Relaxed structures: Pd3Tl

In Pd3Tl, every Tl atom was replaced by Mg, In or Au. Each began in the structure of Pd3Tl, and the atoms and the lattice relaxed within its symmetry.

Pd3Mg (I4/mmm), relaxed in r2SCAN:
{"group": "I4/mmm", "cell": {"a": 3.926, "c": 15.764}, "sites": [["Mg", "4e", 0, 0, 0.1236], ["Pd", "4c", 0, 0.5, 0], ["Pd", "4d", 0, 0.5, 0.25], ["Pd", "4e", 0, 0, 0.3745]]}

Pd3Mg (I4/mmm), relaxed in PBEsol:
{"group": "I4/mmm", "cell": {"a": 3.908, "c": 15.613}, "sites": [["Mg", "4e", 0, 0, 0.1236], ["Pd", "4c", 0, 0.5, 0], ["Pd", "4d", 0, 0.5, 0.25], ["Pd", "4e", 0, 0, 0.3745]]}

Pd3Au (I4/mmm), relaxed in r2SCAN:
{"group": "I4/mmm", "cell": {"a": 3.958, "c": 15.879}, "sites": [["Au", "4e", 0, 0, 0.1252], ["Pd", "4c", 0, 0.5, 0], ["Pd", "4d", 0, 0.5, 0.25], ["Pd", "4e", 0, 0, 0.3755]]}

Pd3Au (I4/mmm), relaxed in PBEsol:
{"group": "I4/mmm", "cell": {"a": 3.922, "c": 15.74}, "sites": [["Au", "4e", 0, 0, 0.1252], ["Pd", "4c", 0, 0.5, 0], ["Pd", "4d", 0, 0.5, 0.25], ["Pd", "4e", 0, 0, 0.3755]]}

Pd3Mg (I4/mmm), held on the lattice of Pd3Tl, relaxed in r2SCAN:
{"group": "I4/mmm", "cell": {"a": 4.139, "c": 15.436}, "sites": [["Mg", "4e", 0, 0, 0.124], ["Pd", "4c", 0, 0.5, 0], ["Pd", "4d", 0, 0.5, 0.25], ["Pd", "4e", 0, 0, 0.3753]]}

Pd3Mg (I4/mmm), held on the lattice of Pd3Tl, relaxed in PBEsol:
{"group": "I4/mmm", "cell": {"a": 4.1, "c": 15.329}, "sites": [["Mg", "4e", 0, 0, 0.124], ["Pd", "4c", 0, 0.5, 0], ["Pd", "4d", 0, 0.5, 0.25], ["Pd", "4e", 0, 0, 0.3752]]}
